Relaxed structures: LuScO3

In LuScO3, one Sc atom in 6 was replaced by Y or La. All runs used one cell of 30 atoms, in which the atoms and the lattice relaxed.

LuScO3 (P63/mmc), relaxed in mBEEF (VASP):
{"group": "P6_3/mmc", "cell": {"a": 3.522, "c": 12.438}, "sites": [["Lu", "2a", 0, 0, 0], ["O", "2b", 0, 0, 0.25], ["O", "4f", "1/3", "2/3", 0.5816], ["Sc", "2d", "1/3", "2/3", 0.75]]}

Y substituting for Sc in LuScO3 (P63/mmc), 1 in 6, relaxed in HSE06 (VASP):
{"group": "P-62m", "cell": {"a": 6.134, "c": 12.432}, "sites": [["Lu", "6i", 0, 0.6649, 0.2533], ["O", "2e", 0, 0, 0.176], ["O", "3f", 0, 0.6504, 0], ["O", "3g", 0, 0.6672, 0.5], ["O", "4h", "1/3", "2/3", 0.1697], ["O", "6i", 0, 0.3347, 0.3338], ["Sc", "2c", "1/3", "2/3", 0], ["Sc", "3g", 0, 0.3335, 0.5], ["Y", "1a", 0, 0, 0]]}

Y substituting for Sc in LuScO3 (P63/mmc), 1 in 6, relaxed in PBEsol (GPAW):
{"group": "P-62m", "cell": {"a": 6.094, "c": 12.326}, "sites": [["Lu", "6i", 0, 0.6649, 0.2534], ["O", "2e", 0, 0, 0.1767], ["O", "3f", 0, 0.6504, 0], ["O", "3g", 0, 0.6672, 0.5], ["O", "4h", "1/3", "2/3", 0.1701], ["O", "6i", 0, 0.3347, 0.3333], ["Sc", "2c", "1/3", "2/3", 0], ["Sc", "3g", 0, 0.3335, 0.5], ["Y", "1a", 0, 0, 0]]}

Y substituting for Sc in LuScO3 (P63/mmc), 1 in 6, relaxed in r2SCAN (VASP):
{"group": "P-62m", "cell": {"a": 6.134, "c": 12.412}, "sites": [["Lu", "6i", 0, 0.6651, 0.2534], ["O", "2e", 0, 0, 0.1766], ["O", "3f", 0, 0.6501, 0], ["O", "3g", 0, 0.6672, 0.5], ["O", "4h", "1/3", "2/3", 0.1702], ["O", "6i", 0, 0.3348, 0.3333], ["Sc", "2c", "1/3", "2/3", 0], ["Sc", "3g", 0, 0.3335, 0.5], ["Y", "1a", 0, 0, 0]]}

Y substituting for Sc in LuScO3 (P63/mmc), 1 in 6, relaxed in mBEEF (VASP):
{"group": "P-62m", "cell": {"a": 6.138, "c": 12.488}, "sites": [["Lu", "6i", 0, 0.6642, 0.2536], ["O", "2e", 0, 0, 0.1768], ["O", "3f", 0, 0.6515, 0], ["O", "3g", 0, 0.6673, 0.5], ["O", "4h", "1/3", "2/3", 0.1703], ["O", "6i", 0, 0.3353, 0.3334], ["Sc", "2c", "1/3", "2/3", 0], ["Sc", "3g", 0, 0.3335, 0.5], ["Y", "1a", 0, 0, 0]]}

La substituting for Sc in LuScO3 (P63/mmc), 1 in 6, relaxed in HSE06 (VASP):
{"group": "P-62m", "cell": {"a": 6.174, "c": 12.529}, "sites": [["La", "1a", 0, 0, 0], ["Lu", "6i", 0, 0.6631, 0.2567], ["O", "2e", 0, 0, 0.1836], ["O", "3f", 0, 0.6331, 0], ["O", "3g", 0, 0.6676, 0.5], ["O", "4h", "1/3", "2/3", 0.1718], ["O", "6i", 0, 0.3361, 0.3355], ["Sc", "2c", "1/3", "2/3", 0], ["Sc", "3g", 0, 0.3335, 0.5]]}

La substituting for Sc in LuScO3 (P63/mmc), 1 in 6, relaxed in PBEsol (GPAW):
{"group": "P-62m", "cell": {"a": 6.137, "c": 12.411}, "sites": [["La", "1a", 0, 0, 0], ["Lu", "6i", 0, 0.6628, 0.2568], ["O", "2e", 0, 0, 0.1845], ["O", "3f", 0, 0.632, 0], ["O", "3g", 0, 0.6675, 0.5], ["O", "4h", "1/3", "2/3", 0.1723], ["O", "6i", 0, 0.3359, 0.335], ["Sc", "2c", "1/3", "2/3", 0], ["Sc", "3g", 0, 0.3335, 0.5]]}

La substituting for Sc in LuScO3 (P63/mmc), 1 in 6, relaxed in r2SCAN (VASP):
{"group": "P-62m", "cell": {"a": 6.173, "c": 12.503}, "sites": [["La", "1a", 0, 0, 0], ["Lu", "6i", 0, 0.6632, 0.2567], ["O", "2e", 0, 0, 0.1841], ["O", "3f", 0, 0.6326, 0], ["O", "3g", 0, 0.6676, 0.5], ["O", "4h", "1/3", "2/3", 0.1723], ["O", "6i", 0, 0.336, 0.335], ["Sc", "2c", "1/3", "2/3", 0], ["Sc", "3g", 0, 0.3335, 0.5]]}
